Relaxed structures: Pb4MnS2Te3

Biaxial strain was applied to Pb4MnS2Te3 in the (001) plane. Positive strain is tensile. Indices refer to the conventional cell of the ordered crystal (C2/m). On the tetragonal axes of the simpler crystal in which S and Te aren't told apart, (001) is of the type {110}. The atoms and the rest of the lattice relaxed, so that the only stress is the imposed one.

Pb4MnS2Te3 (C2/m), spin-polarized, unstable to distortion according to a learned potential, relaxed in PBEsol (VASP):
{"group": "C2/m", "cell": {"a": 13.481, "b": 6.141, "c": 9.461, "beta": 133.8}, "sites": [["Mn", "2b", 0, 0.5, 0], ["Pb", "4i", 0.0925, 0, 0.4206], ["Pb", "4i", 0.2063, 0.5, 0.8192], ["S", "4i", 0.2482, 0.5, 0.1583], ["Te", "2a", 0, 0, 0], ["Te", "4i", 0.1065, 0.5, 0.3852]]}

Pb4MnS2Te3 (C2/m), +1% biaxial strain in the (001) plane, spin-polarized, relaxed in PBEsol (VASP):
{"group": "C2/m", "cell": {"a": 13.586, "b": 6.203, "c": 9.506, "beta": 134.28}, "sites": [["Mn", "2b", 0, 0.5, 0], ["Pb", "4i", 0.0954, 0, 0.7688], ["Pb", "4i", 0.2076, 0.5, 0.5943], ["S", "4i", 0.2478, 0.5, 0.3371], ["Te", "2a", 0, 0, 0], ["Te", "4i", 0.1052, 0.5, 0.8254]]}

Pb4MnS2Te3 (C2/m), +2% biaxial strain in the (001) plane, spin-polarized, relaxed in PBEsol (VASP):
{"group": "C2/m", "cell": {"a": 13.523, "b": 6.264, "c": 9.547, "beta": 133.95}, "sites": [["Mn", "2b", 0, 0.5, 0], ["Pb", "4i", 0.099, 0, 0.7737], ["Pb", "4i", 0.2092, 0.5, 0.5956], ["S", "4i", 0.2465, 0.5, 0.335], ["Te", "2a", 0, 0, 0], ["Te", "4i", 0.1037, 0.5, 0.8228]]}

Pb4MnS2Te3 (C2/m), +3% biaxial strain in the (001) plane, spin-polarized, relaxed in PBEsol (VASP):
{"group": "C2/m", "cell": {"a": 13.47, "b": 6.326, "c": 9.585, "beta": 133.59}, "sites": [["Mn", "2b", 0, 0.5, 0], ["Pb", "4i", 0.1032, 0, 0.7791], ["Pb", "4i", 0.211, 0.5, 0.5971], ["S", "4i", 0.2445, 0.5, 0.3322], ["Te", "2a", 0, 0, 0], ["Te", "4i", 0.1023, 0.5, 0.82]]}

Pb4MnS2Te3 (C2/m), +3% biaxial strain in the (001) plane, other dimensions held, spin-polarized, relaxed in PBEsol (VASP):
{"group": "C2/m", "cell": {"a": 13.664, "b": 6.326, "c": 9.598, "beta": 133.69}, "sites": [["Mn", "2b", 0, 0.5, 0], ["Pb", "4i", 0.1094, 0, 0.7856], ["Pb", "4i", 0.213, 0.5, 0.5985], ["S", "4i", 0.2411, 0.5, 0.328], ["Te", "2a", 0, 0, 0], ["Te", "4i", 0.1002, 0.5, 0.8159]]}
